Relaxed structures: InGaAlAs3

In InGaAlAs3, every As atom was replaced by N, P or Sb. Each began in the structure of InGaAlAs3, and the atoms and the lattice relaxed within its symmetry.

InGaAlAs3 (I4mm), unstable to distortion according to a learned potential, relaxed in PBEsol (VASP):
{"group": "I4mm", "cell": {"a": 3.65, "c": 19.155}, "sites": [["Al", "2a", 0, 0, 0.4905], ["As", "2a", 0, 0, 0.0164], ["As", "2a", 0, 0, 0.3605], ["As", "2a", 0, 0, 0.6748], ["Ga", "2a", 0, 0, 0.1452], ["In", "2a", 0, 0, 0.8127]]}

InGaAlAs3 (I4mm), unstable to distortion according to a learned potential, relaxed in r2SCAN-L (VASP):
{"group": "I4mm", "cell": {"a": 3.671, "c": 19.396}, "sites": [["Al", "2a", 0, 0, 0.4882], ["As", "2a", 0, 0, 0.0167], ["As", "2a", 0, 0, 0.3605], ["As", "2a", 0, 0, 0.6766], ["Ga", "2a", 0, 0, 0.1446], ["In", "2a", 0, 0, 0.8135]]}

InGaAlN3 (I4mm), unstable to distortion according to a learned potential, relaxed in r2SCAN (VASP):
{"group": "I4mm", "cell": {"a": 2.942, "c": 15.118}, "sites": [["Al", "2a", 0, 0, 0.4885], ["Ga", "2a", 0, 0, 0.1424], ["In", "2a", 0, 0, 0.8199], ["N", "2a", 0, 0, 0.0136], ["N", "2a", 0, 0, 0.363], ["N", "2a", 0, 0, 0.6725]]}

InGaAlN3 (I4mm), unstable to distortion according to a learned potential, relaxed in PBEsol (VASP):
{"group": "I4mm", "cell": {"a": 2.94, "c": 15.08}, "sites": [["Al", "2a", 0, 0, 0.4892], ["Ga", "2a", 0, 0, 0.1426], ["In", "2a", 0, 0, 0.8194], ["N", "2a", 0, 0, 0.0137], ["N", "2a", 0, 0, 0.3629], ["N", "2a", 0, 0, 0.6723]]}

InGaAlN3 (I4mm), unstable to distortion according to a learned potential, relaxed in r2SCAN-L (VASP):
{"group": "I4mm", "cell": {"a": 2.943, "c": 15.215}, "sites": [["Al", "2a", 0, 0, 0.4883], ["Ga", "2a", 0, 0, 0.1418], ["In", "2a", 0, 0, 0.8195], ["N", "2a", 0, 0, 0.0137], ["N", "2a", 0, 0, 0.3639], ["N", "2a", 0, 0, 0.6728]]}

InGaAlP3 (I4mm), unstable to distortion according to a learned potential, relaxed in PBEsol (VASP):
{"group": "I4mm", "cell": {"a": 3.514, "c": 18.379}, "sites": [["Al", "2a", 0, 0, 0.4902], ["Ga", "2a", 0, 0, 0.1451], ["In", "2a", 0, 0, 0.8133], ["P", "2a", 0, 0, 0.0164], ["P", "2a", 0, 0, 0.3602], ["P", "2a", 0, 0, 0.6748]]}

InGaAlP3 (I4mm), unstable to distortion according to a learned potential, relaxed in r2SCAN-L (VASP):
{"group": "I4mm", "cell": {"a": 3.528, "c": 18.633}, "sites": [["Al", "2a", 0, 0, 0.488], ["Ga", "2a", 0, 0, 0.1442], ["In", "2a", 0, 0, 0.8137], ["P", "2a", 0, 0, 0.0169], ["P", "2a", 0, 0, 0.3606], ["P", "2a", 0, 0, 0.6765]]}

InGaAlSb3 (I4mm), relaxed in PBEsol (VASP):
{"group": "I4mm", "cell": {"a": 3.901, "c": 20.933}, "sites": [["Al", "2a", 0, 0, 0.4892], ["Ga", "2a", 0, 0, 0.1455], ["In", "2a", 0, 0, 0.8115], ["Sb", "2a", 0, 0, 0.0177], ["Sb", "2a", 0, 0, 0.3601], ["Sb", "2a", 0, 0, 0.6761]]}

InGaAlSb3 (I4mm), relaxed in r2SCAN-L (VASP):
{"group": "I4mm", "cell": {"a": 3.93, "c": 21.189}, "sites": [["Al", "2a", 0, 0, 0.4876], ["Ga", "2a", 0, 0, 0.1449], ["In", "2a", 0, 0, 0.8121], ["Sb", "2a", 0, 0, 0.0178], ["Sb", "2a", 0, 0, 0.3602], ["Sb", "2a", 0, 0, 0.6774]]}

InGaAlP3 (I4mm), held on the lattice of InGaAlAs3, relaxed in r2SCAN (VASP):
{"group": "I4mm", "cell": {"a": 3.661, "c": 19.349}, "sites": [["Al", "2a", 0, 0, 0.4854], ["Ga", "2a", 0, 0, 0.1431], ["In", "2a", 0, 0, 0.8148], ["P", "2a", 0, 0, 0.0178], ["P", "2a", 0, 0, 0.3601], ["P", "2a", 0, 0, 0.6787]]}

InGaAlP3 (I4mm), held on the lattice of InGaAlAs3, relaxed in PBEsol (VASP):
{"group": "I4mm", "cell": {"a": 3.65, "c": 19.157}, "sites": [["Al", "2a", 0, 0, 0.4872], ["Ga", "2a", 0, 0, 0.1437], ["In", "2a", 0, 0, 0.8145], ["P", "2a", 0, 0, 0.0173], ["P", "2a", 0, 0, 0.3599], ["P", "2a", 0, 0, 0.6774]]}

InGaAlP3 (I4mm), held on the lattice of InGaAlAs3, relaxed in r2SCAN-L (VASP):
{"group": "I4mm", "cell": {"a": 3.671, "c": 19.397}, "sites": [["Al", "2a", 0, 0, 0.4853], ["Ga", "2a", 0, 0, 0.1427], ["In", "2a", 0, 0, 0.8151], ["P", "2a", 0, 0, 0.0175], ["P", "2a", 0, 0, 0.3606], ["P", "2a", 0, 0, 0.6788]]}
